Orthorhombic Sr4MoVO8 from first principles

The starting structure is that of Sr4FeMoO8 (Cmmm), with Fe replaced by V.

VASP relaxed the atoms and the lattice in PBE+U, with PBE PAW potentials (O, V_pv, Sr_sv, Mo_pv), a 520 eV cutoff, Gaussian smearing of 0.05 eV, U = 3.25 eV on V d, U = 4.38 eV on Mo d and 5×5×4 k-points along the computed cell's own vectors. r2SCAN was run once at that geometry, with no U, from the same starting spins. The spins are collinear and spin–orbit coupling is left out, so no moment has an orbital part. An atom's moment is the part within a sphere round it, so the atoms' moments needn't add up to the cell's. In a test, such moments on V to Ni lay typically 0.2 to 0.4 μB from measured ordered moments. In a test, a search of spin orders like the one below ended with antiparallel spins for three in four known antiferromagnets, and with parallel ones for seven in eight ferromagnets.

Computing times, on virtual CPUs of a shared Intel Xeon server
Method | k-points | Work | Runs | Total CPU time
PBE+U (VASP) | 5×5×4 | 1 cell of 14 atoms, relaxed | 8 | 5.4 h
r2SCAN (VASP) | 5×5×4 | 1 cell of 14 atoms, fixed geometry | 1 | 42 min
A total includes any relaxation, mostly from another method's geometry, and further runs for band edges, spin states, other properties or references, whose cells and meshes can differ.

The PBE+U formation energy is against the pure elements, each relaxed by the same method but with no U on V or Mo. It includes the fitted corrections of Wang et al. (2021) that the Materials Project uses: −0.687 eV for each O, −1.700 eV for each V and −3.202 eV for each Mo. In a test on known compounds, such values lay typically 0.05 eV per atom from measured enthalpies, and over 0.18 in one case of ten. It doesn't show whether the crystal is stable against other compounds.

The crystal is orthorhombic, Cmmm (No. 65), with a = 5.596 Å, b = 12.781 Å, c = 5.587 Å. These and the sites are of the conventional cell, and the computed one has 14 atoms.

Element | Site | Position | Spin moment in PBE+U (μB) | Spin moment in r2SCAN (μB)
O | 4i | 0, 0.1547, 0 | 0.00 | 0.02
O | 4j | 0, 0.3340, 1/2 | 0.03 | 0.05
O | 8o | 0.2484, 0, 0.2465 | −0.01 | −0.01
V | 2a | 0, 0, 0 | 1.07 | 1.28
Sr | 4i | 0, 0.3529, 0 | 0.00 | 0.00
Sr | 4j | 0, 0.1459, 1/2 | 0.00 | 0.00
Mo | 2c | 0, 1/2, 1/2 | 1.75 | 1.36

Net spin moment of the 14-atom cell: PBE+U gives 3.00 μB, r2SCAN gives 2.99 μB
Formation energy: PBE+U gives −2.886 eV/atom
Volume: PBE+U gives 14.27 Å³ per atom

In PBE+U the state given has parallel spins, and a gap at the computed k-points. Its spins started with sizes of 3 μB on V and 1 μB on Mo. The crystal was first relaxed from a start with parallel spins, and two other patterns of signs were then tried at that geometry. The first state is the one given. The nearest other had antiparallel spins that cancel, and lay 2 meV per atom of Mo or V above it. So small a difference leaves the true order open. The relaxation kept the symmetry of the atoms and their starting spins. Any distortions of under 0.02 Å were then averaged out.